Relaxed structures: Ti6PdIn

One point defect at a time was put into Ti6PdIn: Pd vacancy; Ti-on-Pd antisite; In vacancy. The perfect cell has 32 atoms. Its lattice was held, and the atoms relaxed.

Ti6PdIn (Pm-3), relaxed in r2SCAN+SOC:
{"group": "Pm-3", "cell": {"a": 5.133}, "sites": [["In", "1b", 0.5, 0.5, 0.5], ["Pd", "1a", 0, 0, 0], ["Ti", "6g", 0, 0.2415, 0.5]]}

A neutral Pd vacancy in Ti6PdIn (Pm-3), 32-atom cell, relaxed in r2SCAN:
{"group": "Im-3", "cell": {"a": 10.268}, "sites": [["In", "8c", 0.25, 0.25, 0.25], ["Pd", "6b", 0, 0, 0.5], ["Ti", "24g", 0, 0.1215, 0.2565], ["Ti", "24g", 0, 0.3771, 0.2506]]}

A neutral Pd vacancy in Ti6PdIn (Pm-3), 32-atom cell, relaxed in PBEsol:
{"group": "Im-3", "cell": {"a": 10.165}, "sites": [["In", "8c", 0.25, 0.25, 0.25], ["Pd", "6b", 0, 0, 0.5], ["Ti", "24g", 0, 0.1215, 0.2558], ["Ti", "24g", 0, 0.377, 0.2509]]}

A neutral Pd vacancy in Ti6PdIn (Pm-3), 32-atom cell, relaxed in r2SCAN+SOC:
{"group": "Im-3", "cell": {"a": 10.266}, "sites": [["In", "8c", 0.25, 0.25, 0.25], ["Pd", "6b", 0, 0, 0.5], ["Ti", "24g", 0, 0.1215, 0.2566], ["Ti", "24g", 0, 0.3771, 0.2507]]}

A neutral Ti-on-Pd antisite in Ti6PdIn (Pm-3), 32-atom cell, relaxed in r2SCAN:
{"group": "Im-3", "cell": {"a": 10.268}, "sites": [["In", "8c", 0.25, 0.25, 0.25], ["Pd", "6b", 0, 0, 0.5], ["Ti", "2a", 0, 0, 0], ["Ti", "24g", 0, 0.1265, 0.2478], ["Ti", "24g", 0, 0.3835, 0.2495]]}

A neutral Ti-on-Pd antisite in Ti6PdIn (Pm-3), 32-atom cell, relaxed in PBEsol:
{"group": "Im-3", "cell": {"a": 10.165}, "sites": [["In", "8c", 0.25, 0.25, 0.25], ["Pd", "6b", 0, 0, 0.5], ["Ti", "2a", 0, 0, 0], ["Ti", "24g", 0, 0.1257, 0.2486], ["Ti", "24g", 0, 0.3821, 0.2506]]}

A neutral Ti-on-Pd antisite in Ti6PdIn (Pm-3), 32-atom cell, relaxed in r2SCAN+SOC:
{"group": "Im-3", "cell": {"a": 10.266}, "sites": [["In", "8c", 0.25, 0.25, 0.25], ["Pd", "6b", 0, 0, 0.5], ["Ti", "2a", 0, 0, 0], ["Ti", "24g", 0, 0.1265, 0.2478], ["Ti", "24g", 0, 0.3836, 0.2495]]}

A neutral In vacancy in Ti6PdIn (Pm-3), 32-atom cell, relaxed in r2SCAN:
{"group": "Im-3", "cell": {"a": 10.268}, "sites": [["In", "6b", 0, 0, 0.5], ["Pd", "8c", 0.25, 0.25, 0.25], ["Ti", "24g", 0, 0.2479, 0.1284], ["Ti", "24g", 0, 0.2502, 0.3703]]}

A neutral In vacancy in Ti6PdIn (Pm-3), 32-atom cell, relaxed in PBEsol:
{"group": "Im-3", "cell": {"a": 10.165}, "sites": [["In", "6b", 0, 0, 0.5], ["Pd", "8c", 0.25, 0.25, 0.25], ["Ti", "24g", 0, 0.2469, 0.1278], ["Ti", "24g", 0, 0.2503, 0.3705]]}

A neutral In vacancy in Ti6PdIn (Pm-3), 32-atom cell, relaxed in r2SCAN+SOC:
{"group": "Im-3", "cell": {"a": 10.266}, "sites": [["In", "6b", 0, 0, 0.5], ["Pd", "8c", 0.25, 0.25, 0.25], ["Ti", "24g", 0, 0.248, 0.1285], ["Ti", "24g", 0, 0.2502, 0.3702]]}
